Relaxed structures: Ba2CaNb3O9

A uniaxial stress strained Ba2CaNb3O9 along [100]. Positive strain is tensile. Indices refer to the conventional cell of the ordered crystal (Cmmm). On the cubic axes of the simpler crystal in which Ca and Ba aren't told apart, [100] is of the type <110>. The atoms and the rest of the lattice relaxed, so that the only stress is the imposed one.

Ba2CaNb3O9 (Cmmm), -2% uniaxial strain along [100], relaxed in PBEsol:
{"group": "Cmmm", "cell": {"a": 5.614, "b": 17.3, "c": 4.05}, "sites": [["Ba", "4j", 0, 0.1662, 0.5], ["Ca", "2c", 0, 0.5, 0.5], ["Nb", "2a", 0, 0, 0], ["Nb", "4i", 0, 0.3348, 0], ["O", "2d", 0, 0, 0.5], ["O", "4e", 0.25, 0.25, 0], ["O", "4j", 0, 0.3369, 0.5], ["O", "8p", 0.2452, 0.4191, 0]]}

Ba2CaNb3O9 (Cmmm), -1% uniaxial strain along [100], relaxed in PBEsol:
{"group": "Cmmm", "cell": {"a": 5.672, "b": 17.208, "c": 4.045}, "sites": [["Ba", "4j", 0, 0.1663, 0.5], ["Ca", "2c", 0, 0.5, 0.5], ["Nb", "2a", 0, 0, 0], ["Nb", "4i", 0, 0.335, 0], ["O", "2d", 0, 0, 0.5], ["O", "4e", 0.25, 0.25, 0], ["O", "4j", 0, 0.3372, 0.5], ["O", "8p", 0.2452, 0.4191, 0]]}

Ba2CaNb3O9 (Cmmm), +1% uniaxial strain along [100], relaxed in PBEsol:
{"group": "Cmmm", "cell": {"a": 5.786, "b": 17.03, "c": 4.036}, "sites": [["Ba", "4j", 0, 0.1665, 0.5], ["Ca", "2c", 0, 0.5, 0.5], ["Nb", "2a", 0, 0, 0], ["Nb", "4i", 0, 0.3354, 0], ["O", "2d", 0, 0, 0.5], ["O", "4e", 0.25, 0.25, 0], ["O", "4j", 0, 0.3377, 0.5], ["O", "8p", 0.2452, 0.4191, 0]]}

Ba2CaNb3O9 (Cmmm), +2% uniaxial strain along [100], relaxed in PBEsol:
{"group": "Cmmm", "cell": {"a": 5.843, "b": 16.945, "c": 4.031}, "sites": [["Ba", "4j", 0, 0.1667, 0.5], ["Ca", "2c", 0, 0.5, 0.5], ["Nb", "2a", 0, 0, 0], ["Nb", "4i", 0, 0.3357, 0], ["O", "2d", 0, 0, 0.5], ["O", "4e", 0.25, 0.25, 0], ["O", "4j", 0, 0.338, 0.5], ["O", "8p", 0.2452, 0.4191, 0]]}

Ba2CaNb3O9 (Cmmm), +2% uniaxial strain along [100], other dimensions held, relaxed in PBEsol:
{"group": "Cmmm", "cell": {"a": 5.843, "b": 17.117, "c": 4.04}, "sites": [["Ba", "4j", 0, 0.1666, 0.5], ["Ca", "2c", 0, 0.5, 0.5], ["Nb", "2a", 0, 0, 0], ["Nb", "4i", 0, 0.3356, 0], ["O", "2d", 0, 0, 0.5], ["O", "4e", 0.25, 0.25, 0], ["O", "4j", 0, 0.3377, 0.5], ["O", "8p", 0.2453, 0.4191, 0]]}
